Relaxed structures: RuIr2NiAl4

Films of RuIr2NiAl4 with (110) faces were cut to different thicknesses. Each has the bulk's composition, and bare surfaces. The in-plane lattice was held at the bulk's, and all atoms relaxed.

RuIr2NiAl4 (P4mm), relaxed in r2SCAN+rVV10:
{"group": "P4mm", "cell": {"a": 2.975, "c": 11.637}, "sites": [["Al", "1a", 0, 0, 0.2511], ["Al", "1a", 0, 0, 0.5106], ["Al", "1a", 0, 0, 0.7474], ["Al", "1a", 0, 0, 0.9906], ["Ir", "1b", 0.5, 0.5, 0.1253], ["Ir", "1b", 0.5, 0.5, 0.3829], ["Ni", "1b", 0.5, 0.5, 0.6247], ["Ru", "1b", 0.5, 0.5, 0.8672]]}

The (110) surface of RuIr2NiAl4 (P4mm), 4.2 Å film, relaxed in r2SCAN:
16
Lattice="11.6609 0 0 0 4.217 0 0 0 15.1047" pbc="T T F"
Al 8.714 2.108 6.45
Ru 1.51 0 6.49
Ir 7.222 0 6.528
Ir 10.171 0 6.534
Al 0.002 2.108 6.521
Al 2.937 2.108 6.547
Al 5.835 2.108 6.459
Ni 4.422 0 6.636
Ni 4.422 2.108 8.468
Al 0.002 0 8.584
Al 2.937 0 8.558
Al 5.835 0 8.645
Ru 1.51 2.108 8.615
Ir 7.222 2.108 8.577
Ir 10.171 2.108 8.571
Al 8.714 0 8.655

The (110) surface of RuIr2NiAl4 (P4mm), 4.2 Å film, relaxed in PBEsol:
16
Lattice="11.6476 0 0 0 4.2108 0 0 0 15.1047" pbc="T T F"
Al 5.829 2.105 6.432
Al 8.709 2.105 6.415
Ru 1.504 0 6.516
Ir 7.219 0 6.547
Ir 10.164 0 6.549
Al 0.001 2.105 6.479
Al 2.929 2.105 6.505
Ni 4.413 0 6.66
Ni 4.413 2.105 8.445
Al 0.001 0 8.626
Al 2.929 0 8.6
Ru 1.504 2.105 8.588
Ir 7.219 2.105 8.558
Ir 10.164 2.105 8.556
Al 5.829 0 8.673
Al 8.709 0 8.689

The (110) surface of RuIr2NiAl4 (P4mm), 4.2 Å film, relaxed in r2SCAN+rVV10:
16
Lattice="11.6358 0 0 0 4.2081 0 0 0 15.1047" pbc="T T F"
Al 5.821 2.104 6.448
Al 8.695 2.104 6.439
Ru 1.506 0 6.495
Ir 7.207 0 6.535
Ir 10.149 0 6.538
Al 0 2.104 6.512
Al 2.933 2.104 6.538
Ni 4.414 0 6.644
Ni 4.414 2.104 8.461
Al 0 0 8.592
Al 2.933 0 8.567
Ru 1.506 2.104 8.61
Ir 7.207 2.104 8.57
Ir 10.149 2.104 8.567
Al 5.821 0 8.657
Al 8.695 0 8.666

The (110) surface of RuIr2NiAl4 (P4mm), 6.3 Å film, relaxed in r2SCAN:
24
Lattice="11.6609 0 0 0 4.217 0 0 0 17.2094" pbc="T T F"
Al 5.808 2.108 6.406
Al 8.703 2.108 6.392
Ru 1.527 0 6.505
Al 0.01 2.108 6.476
Al 2.973 2.108 6.52
Ir 7.204 0 6.57
Ir 10.192 0 6.587
Ni 4.402 0 6.654
Al 0.072 0 8.605
Al 2.921 0 8.605
Al 5.782 0 8.605
Al 8.705 0 8.605
Ru 1.529 2.108 8.605
Ni 4.41 2.108 8.605
Ir 7.208 2.108 8.605
Ir 10.172 2.108 8.605
Ni 4.402 0 10.555
Ir 7.204 0 10.639
Ir 10.192 0 10.622
Ru 1.527 0 10.704
Al 0.01 2.108 10.733
Al 2.973 2.108 10.69
Al 5.808 2.108 10.803
Al 8.703 2.108 10.818

The (110) surface of RuIr2NiAl4 (P4mm), 6.3 Å film, relaxed in PBEsol:
24
Lattice="11.6476 0 0 0 4.2108 0 0 0 17.2094" pbc="T T F"
Al 5.802 2.105 6.404
Al 8.7 2.105 6.381
Ru 1.521 0 6.521
Al 0.013 2.105 6.465
Al 2.962 2.105 6.509
Ir 7.202 0 6.574
Ir 10.182 0 6.59
Ni 4.393 0 6.65
Al 0.066 0 8.605
Al 2.926 0 8.605
Al 5.772 0 8.605
Al 8.697 0 8.605
Ru 1.527 2.105 8.605
Ni 4.405 2.105 8.605
Ir 7.2 2.105 8.605
Ir 10.159 2.105 8.605
Ni 4.393 0 10.559
Ir 7.202 0 10.636
Ir 10.182 0 10.619
Ru 1.521 0 10.688
Al 0.013 2.105 10.745
Al 2.962 2.105 10.7
Al 5.802 2.105 10.806
Al 8.7 2.105 10.828

The (110) surface of RuIr2NiAl4 (P4mm), 6.3 Å film, relaxed in r2SCAN+rVV10:
24
Lattice="11.6358 0 0 0 4.2081 0 0 0 17.2094" pbc="T T F"
Al 5.794 2.104 6.404
Al 8.685 2.104 6.389
Ru 1.523 0 6.508
Al 0.01 2.104 6.474
Al 2.967 2.104 6.518
Ir 7.19 0 6.574
Ir 10.17 0 6.59
Ni 4.392 0 6.657
Al 0.072 0 8.605
Al 2.917 0 8.605
Al 5.768 0 8.605
Al 8.686 0 8.605
Ru 1.526 2.104 8.605
Ni 4.401 2.104 8.605
Ir 7.192 2.104 8.605
Ir 10.15 2.104 8.605
Ni 4.392 0 10.552
Ir 7.19 0 10.635
Ir 10.17 0 10.619
Ru 1.523 0 10.702
Al 0.01 2.104 10.735
Al 2.967 2.104 10.692
Al 5.794 2.104 10.805
Al 8.685 2.104 10.821

The (110) surface of RuIr2NiAl4 (P4mm), 8.4 Å film, relaxed in r2SCAN:
32
Lattice="11.6609 0 0 0 4.217 0 0 0 19.3141" pbc="T T F"
Al 5.808 2.108 6.406
Al 8.699 2.108 6.393
Ru 1.538 0 6.463
Al 0.014 2.108 6.471
Al 2.98 2.108 6.52
Ni 4.408 0 6.626
Ir 7.196 0 6.588
Ir 10.193 0 6.583
Al 0.091 0 8.566
Al 2.921 0 8.568
Al 5.749 0 8.592
Al 8.714 0 8.58
Ru 1.536 2.108 8.62
Ir 7.203 2.108 8.649
Ni 4.385 2.108 8.658
Ir 10.192 2.108 8.65
Ru 1.536 0 10.694
Ni 4.385 0 10.657
Ir 7.203 0 10.666
Ir 10.192 0 10.664
Al 0.091 2.108 10.748
Al 2.921 2.108 10.746
Al 5.749 2.108 10.722
Al 8.714 2.108 10.734
Ni 4.408 2.108 12.689
Ir 7.196 2.108 12.726
Ir 10.193 2.108 12.731
Al 0.014 0 12.844
Al 2.98 0 12.794
Al 5.808 0 12.908
Al 8.699 0 12.921
Ru 1.538 2.108 12.851

The (110) surface of RuIr2NiAl4 (P4mm), 8.4 Å film, relaxed in PBEsol:
32
Lattice="11.6476 0 0 0 4.2108 0 0 0 19.3141" pbc="T T F"
Al 5.802 2.105 6.399
Al 8.694 2.105 6.378
Ru 1.532 0 6.488
Al 0.014 2.105 6.455
Al 2.973 2.105 6.506
Ni 4.399 0 6.627
Ir 7.193 0 6.595
Ir 10.183 0 6.593
Al 0.084 0 8.58
Al 2.927 0 8.58
Al 5.74 0 8.597
Al 8.704 0 8.588
Ru 1.535 2.105 8.622
Ni 4.38 2.105 8.649
Ir 7.194 2.105 8.646
Ir 10.179 2.105 8.646
Ru 1.535 0 10.692
Ni 4.38 0 10.665
Ir 7.194 0 10.668
Ir 10.179 0 10.668
Al 0.084 2.105 10.734
Al 2.927 2.105 10.734
Al 5.74 2.105 10.717
Al 8.704 2.105 10.726
Ni 4.399 2.105 12.687
Ir 7.193 2.105 12.719
Ir 10.183 2.105 12.721
Al 2.973 0 12.808
Ru 1.532 2.105 12.826
Al 0.014 0 12.86
Al 5.802 0 12.916
Al 8.694 0 12.936

The (110) surface of RuIr2NiAl4 (P4mm), 8.4 Å film, relaxed in r2SCAN+rVV10:
32
Lattice="11.6358 0 0 0 4.2081 0 0 0 19.3141" pbc="T T F"
Al 5.794 2.104 6.405
Al 8.681 2.104 6.391
Ru 1.534 0 6.469
Al 0.014 2.104 6.468
Al 2.974 2.104 6.518
Ni 4.398 0 6.633
Ir 7.182 0 6.595
Ir 10.17 0 6.589
Al 0.09 0 8.571
Al 2.917 0 8.573
Al 5.735 0 8.596
Al 8.696 0 8.584
Ru 1.532 2.104 8.62
Ir 7.188 2.104 8.649
Ni 4.375 2.104 8.656
Ir 10.17 2.104 8.65
Ru 1.532 0 10.694
Ni 4.375 0 10.658
Ir 7.188 0 10.665
Ir 10.17 0 10.664
Al 0.09 2.104 10.743
Al 2.917 2.104 10.741
Al 5.735 2.104 10.718
Al 8.696 2.104 10.73
Ni 4.398 2.104 12.681
Ir 7.182 2.104 12.719
Ir 10.17 2.104 12.725
Al 0.014 0 12.846
Al 2.974 0 12.796
Ru 1.534 2.104 12.845
Al 5.794 0 12.909
Al 8.681 0 12.923

The (110) surface of RuIr2NiAl4 (P4mm), 10.5 Å film, relaxed in r2SCAN:
40
Lattice="11.6609 0 0 0 4.217 0 0 0 21.4188" pbc="T T F"
Ru 1.54 0 6.447
Al 5.808 2.108 6.405
Al 8.692 2.108 6.403
Al 0.022 2.108 6.453
Al 2.984 2.108 6.494
Ni 4.415 0 6.618
Ir 7.198 0 6.61
Ir 10.19 0 6.593
Al 0.105 0 8.561
Al 2.919 0 8.561
Al 5.736 0 8.607
Al 8.72 0 8.598
Ru 1.542 2.108 8.589
Ni 4.384 2.108 8.626
Ir 10.196 2.108 8.65
Ir 7.196 2.108 8.669
Ru 1.54 0 10.709
Ni 4.364 0 10.709
Ir 7.196 0 10.709
Ir 10.208 0 10.709
Al 0.112 2.108 10.709
Al 2.923 2.108 10.709
Al 5.706 2.108 10.709
Al 8.726 2.108 10.709
Ir 7.196 2.108 12.749
Al 5.736 0 12.812
Al 8.72 0 12.821
Ru 1.542 2.108 12.83
Ni 4.384 2.108 12.793
Ir 10.196 2.108 12.769
Al 0.105 0 12.857
Al 2.919 0 12.857
Ni 4.415 0 14.801
Ir 7.198 0 14.808
Ir 10.19 0 14.826
Al 2.984 2.108 14.925
Ru 1.54 0 14.972
Al 0.022 2.108 14.966
Al 5.808 2.108 15.014
Al 8.692 2.108 15.016

The (110) surface of RuIr2NiAl4 (P4mm), 10.5 Å film, relaxed in PBEsol:
40
Lattice="11.6476 0 0 0 4.2108 0 0 0 21.4188" pbc="T T F"
Al 0.021 2.105 6.444
Al 5.801 2.105 6.398
Al 8.689 2.105 6.389
Ru 1.534 0 6.477
Al 2.977 2.105 6.486
Ni 4.405 0 6.62
Ir 7.196 0 6.615
Ir 10.181 0 6.604
Al 0.097 0 8.575
Al 2.925 0 8.573
Al 5.728 0 8.608
Al 8.708 0 8.603
Ru 1.541 2.105 8.598
Ni 4.379 2.105 8.624
Ir 7.187 2.105 8.668
Ir 10.183 2.105 8.652
Ru 1.537 0 10.709
Ni 4.36 0 10.709
Ir 7.188 0 10.709
Ir 10.195 0 10.709
Al 0.105 2.105 10.709
Al 2.929 2.105 10.709
Al 5.7 2.105 10.709
Al 8.713 2.105 10.709
Al 0.097 0 12.844
Al 2.925 0 12.846
Al 5.728 0 12.811
Al 8.708 0 12.816
Ru 1.541 2.105 12.821
Ni 4.379 2.105 12.795
Ir 7.187 2.105 12.751
Ir 10.183 2.105 12.767
Ni 4.405 0 14.799
Ir 7.196 0 14.804
Ir 10.181 0 14.815
Ru 1.534 0 14.942
Al 2.977 2.105 14.933
Al 0.021 2.105 14.975
Al 5.801 2.105 15.021
Al 8.689 2.105 15.03

The (110) surface of RuIr2NiAl4 (P4mm), 10.5 Å film, relaxed in r2SCAN+rVV10:
40
Lattice="11.6358 0 0 0 4.2081 0 0 0 21.4188" pbc="T T F"
Al 5.795 2.104 6.405
Al 8.675 2.104 6.401
Ru 1.536 0 6.455
Al 0.02 2.104 6.453
Al 2.978 2.104 6.495
Ni 4.405 0 6.627
Ir 7.184 0 6.618
Ir 10.168 0 6.6
Al 0.103 0 8.567
Al 2.915 0 8.567
Al 5.722 0 8.612
Al 8.701 0 8.603
Ru 1.538 2.104 8.593
Ni 4.374 2.104 8.628
Ir 7.181 2.104 8.672
Ir 10.174 2.104 8.653
Ru 1.537 0 10.709
Ni 4.355 0 10.709
Ir 7.181 0 10.709
Ir 10.186 0 10.709
Al 0.11 2.104 10.709
Al 2.919 2.104 10.709
Al 5.694 2.104 10.709
Al 8.706 2.104 10.709
Ir 7.181 2.104 12.747
Al 5.722 0 12.807
Al 8.701 0 12.816
Ru 1.538 2.104 12.826
Ni 4.374 2.104 12.791
Ir 10.174 2.104 12.766
Al 0.103 0 12.852
Al 2.915 0 12.852
Ni 4.405 0 14.792
Ir 7.184 0 14.801
Ir 10.168 0 14.819
Al 2.978 2.104 14.924
Ru 1.536 0 14.964
Al 0.02 2.104 14.965
Al 5.795 2.104 15.014
Al 8.675 2.104 15.017
